Relaxed structures: C

Hydrostatic pressure was applied to C. The atoms and the lattice relaxed at each pressure.

C (P63/mmc), at 2 GPa, relaxed in PBEsol (VASP):
{"group": "P6_3/mmc", "cell": {"a": 2.497, "c": 4.158}, "sites": [["C", "4f", "1/3", "2/3", 0.5628]]}

C (P63/mmc), at 4 GPa, relaxed in PBEsol (VASP):
{"group": "P6_3/mmc", "cell": {"a": 2.494, "c": 4.152}, "sites": [["C", "4f", "1/3", "2/3", 0.5628]]}

C (P63/mmc), at 6 GPa, relaxed in PBEsol (VASP):
{"group": "P6_3/mmc", "cell": {"a": 2.49, "c": 4.146}, "sites": [["C", "4f", "1/3", "2/3", 0.5629]]}

C (P63/mmc), at 8 GPa, relaxed in PBEsol (VASP):
{"group": "P6_3/mmc", "cell": {"a": 2.487, "c": 4.14}, "sites": [["C", "4f", "1/3", "2/3", 0.5629]]}
